Relaxed structures: Sr3HfV2O9

In Sr3HfV2O9, one V atom in 4 was replaced by Cr, Fe or Bi. All runs used one cell of 30 atoms, in which the atoms and the lattice relaxed.

Sr3HfV2O9 (P-3m1), spin-polarized, relaxed in HSE06:
{"group": "P-3m1", "cell": {"a": 5.575, "c": 6.778}, "sites": [["Hf", "1b", 0, 0, 0.5], ["O", "3e", 0, 0.5, 0], ["O", "6i", 0.1718, 0.3437, 0.6776], ["Sr", "1a", 0, 0, 0], ["Sr", "2d", "1/3", "2/3", 0.3188], ["V", "2d", "1/3", "2/3", 0.8383]]}

Cr substituting for V in Sr3HfV2O9 (P-3m1), 1 in 4, spin-polarized, relaxed in r2SCAN:
30
Lattice="5.5547 0 0 -2.7774 4.8105 0 0 0 13.6199" pbc="T T T"
Sr 0 0 0.007
V 2.777 1.604 1.05
O 1.438 0.83 2.194
O 4.117 0.83 2.194
O 2.777 3.15 2.194
Sr 0 3.207 2.269
Hf 0 0 3.413
Sr 2.777 1.604 4.529
O 0 1.648 4.605
O -1.35 3.987 4.605
O 1.35 3.987 4.605
Cr 0 3.207 5.71
Sr 0 0 6.781
O 2.777 0.048 6.862
O 1.431 2.381 6.862
O 4.124 2.381 6.862
V 2.777 1.604 7.829
O 1.45 0.837 9.023
O 4.105 0.837 9.023
O 2.777 3.136 9.023
Sr 0 3.207 9.06
Hf 0 0 10.218
Sr 2.777 1.604 11.36
O 0 1.659 11.41
O -1.341 3.981 11.41
O 1.341 3.981 11.41
V 0 3.207 12.565
O 2.777 0.001 13.614
O 1.39 2.405 13.614
O 4.165 2.405 13.614

Cr substituting for V in Sr3HfV2O9 (P-3m1), 1 in 4, spin-polarized, relaxed in PBEsol:
30
Lattice="5.5192 0 0 -2.7596 4.7798 0 0 0 13.5508" pbc="T T T"
Sr 0 0 0.008
V 2.76 1.593 1.052
O 1.43 0.826 2.174
O 4.089 0.826 2.174
O 2.76 3.129 2.174
Sr 0 3.187 2.273
Hf 0 0 3.404
O 0 1.649 4.577
Sr 2.76 1.593 4.553
O -1.332 3.955 4.577
O 1.332 3.955 4.577
Cr 0 3.187 5.703
Sr 0 0 6.752
O 2.76 0.026 6.803
O 1.402 2.377 6.803
O 4.117 2.377 6.803
V 2.76 1.593 7.795
O 1.438 0.83 8.977
O 4.081 0.83 8.977
O 2.76 3.119 8.977
Sr 0 3.187 8.974
Hf 0 0 10.161
Sr 2.76 1.593 11.297
O 0 1.652 11.368
O -1.329 3.954 11.368
O 1.329 3.954 11.368
V 0 3.187 12.501
O 2.76 0 13.547
O -1.38 2.39 13.547
O 1.38 2.39 13.547

Cr substituting for V in Sr3HfV2O9 (P-3m1), 1 in 4, spin-polarized, relaxed in HSE06:
30
Lattice="5.5664 0 0 -2.7832 4.8207 0 0 0 13.5786" pbc="T T T"
V 2.783 1.607 1.088
O 1.437 0.83 2.179
O 4.129 0.83 2.179
Sr 0 3.214 2.174
O 2.783 3.161 2.179
Hf 0 0 3.409
Sr 2.783 1.607 4.491
O 0 1.644 4.596
O -1.359 3.998 4.596
O 1.359 3.998 4.596
Cr 0 3.214 5.672
Sr 0 0 6.762
O 2.783 0.071 6.861
O 1.453 2.375 6.861
O 4.113 2.375 6.861
V 2.783 1.607 7.795
O 1.457 0.841 8.997
O 4.109 0.841 8.997
O 2.783 3.138 8.997
Sr 0 3.214 9.059
Hf 0 0 10.177
Sr 2.783 1.607 11.391
O 0 1.658 11.381
O -1.348 3.992 11.381
O 1.348 3.992 11.381
V 0 3.214 12.489
Sr 0 0 13.577
O -1.39 2.411 13.569
O 1.39 2.411 13.569
O 0 4.819 13.569

Fe substituting for V in Sr3HfV2O9 (P-3m1), 1 in 4, spin-polarized, relaxed in r2SCAN:
30
Lattice="5.5719 0 0 -2.786 4.8254 0 0 0 13.6715" pbc="T T T"
V 2.786 1.608 1.04
O 1.448 0.836 2.183
O 4.123 0.836 2.183
Sr 0 3.217 2.248
O 2.786 3.153 2.183
Hf 0 0 3.392
Sr 2.786 1.608 4.537
O 0 1.625 4.602
O -1.379 4.013 4.602
O 1.379 4.013 4.602
Fe 0 3.217 5.682
Sr 0 0 6.804
O 2.786 0.06 6.932
O 1.445 2.383 6.932
O 4.127 2.383 6.932
V 2.786 1.608 7.868
O 1.453 0.839 9.097
O 4.119 0.839 9.097
O 2.786 3.147 9.097
Sr 0 3.217 9.083
Hf 0 0 10.257
Sr 2.786 1.608 11.377
O 0 1.665 11.478
O -1.344 3.993 11.478
O 1.344 3.993 11.478
V 0 3.217 12.601
Sr 0 0 13.657
O 2.786 0.001 13.666
O 1.394 2.412 13.666
O 4.178 2.412 13.666

Fe substituting for V in Sr3HfV2O9 (P-3m1), 1 in 4, spin-polarized, relaxed in PBEsol:
30
Lattice="5.5443 0 0 -2.7722 4.8015 0 0 0 13.6181" pbc="T T T"
V 2.772 1.601 1.041
O 1.444 0.834 2.157
O 4.1 0.834 2.157
O 2.772 3.134 2.157
Sr 0 3.201 2.267
Hf 0 0 3.385
Sr 2.772 1.601 4.541
O 0 1.621 4.571
O -1.368 3.991 4.571
O 1.368 3.991 4.571
Fe 0 3.201 5.683
Sr 0 0 6.768
O 2.772 0.05 6.905
O 1.43 2.376 6.905
O 4.115 2.376 6.905
V 2.772 1.601 7.832
Sr 0 3.201 9.023
O 1.447 0.836 9.07
O 4.097 0.836 9.07
O 2.772 3.13 9.07
Hf 0 0 10.212
Sr 2.772 1.601 11.321
O 0 1.66 11.446
O -1.334 3.971 11.446
O 1.334 3.971 11.446
V 0 3.201 12.552
Sr 0 0 13.605
O -1.386 2.401 13.61
O 1.386 2.401 13.61
O 0 4.801 13.61

Bi substituting for V in Sr3HfV2O9 (P-3m1), 1 in 4, spin-polarized, relaxed in r2SCAN:
30
Lattice="5.6267 0 0 -2.8134 4.8729 0 0 0 14.5904" pbc="T T T"
V 2.813 1.624 0.919
O 1.462 0.844 2.144
O 4.165 0.844 2.144
Sr 0 3.249 2.119
O 2.813 3.185 2.144
Hf 0 0 3.332
Sr 2.813 1.624 4.179
O 0 1.64 4.525
O -1.393 4.053 4.525
O 1.393 4.053 4.525
Bi 0 3.249 5.897
O 2.813 0.083 7.808
O 1.479 2.395 7.808
O 4.148 2.395 7.808
Sr 0 0 7.901
V 2.813 1.624 8.624
Sr 0 3.249 9.899
O 1.445 0.834 9.955
O 4.181 0.834 9.955
O 2.813 3.204 9.955
Hf 0 0 11.133
Sr 2.813 1.624 12.148
O 0 1.681 12.351
O -1.358 4.033 12.351
O 1.358 4.033 12.351
V 0 3.249 13.443
Sr 0 0 14.501
O 2.813 0.006 14.532
O 1.411 2.434 14.532
O 4.215 2.434 14.532

Bi substituting for V in Sr3HfV2O9 (P-3m1), 1 in 4, spin-polarized, relaxed in PBEsol:
30
Lattice="5.598 0 0 -2.799 4.848 0 0 0 14.5383" pbc="T T T"
V 2.799 1.616 0.912
O 1.457 0.841 2.124
O 4.141 0.841 2.124
Sr 0 3.232 2.122
O 2.799 3.166 2.124
Hf 0 0 3.321
Sr 2.799 1.616 4.141
O 0 1.637 4.499
O -1.381 4.03 4.499
O 1.381 4.03 4.499
Bi 0 3.232 5.901
O 2.799 0.069 7.782
O 1.46 2.389 7.782
O 4.138 2.389 7.782
Sr 0 0 7.899
V 2.799 1.616 8.598
O 1.441 0.832 9.917
O 4.157 0.832 9.917
Sr 0 3.232 9.865
O 2.799 3.184 9.917
Hf 0 0 11.103
Sr 2.799 1.616 12.109
O 0 1.674 12.308
O -1.349 4.011 12.308
O 1.349 4.011 12.308
V 0 3.232 13.405
Sr 0 0 14.455
O 2.799 0.002 14.476
O 1.402 2.423 14.476
O 4.196 2.423 14.476
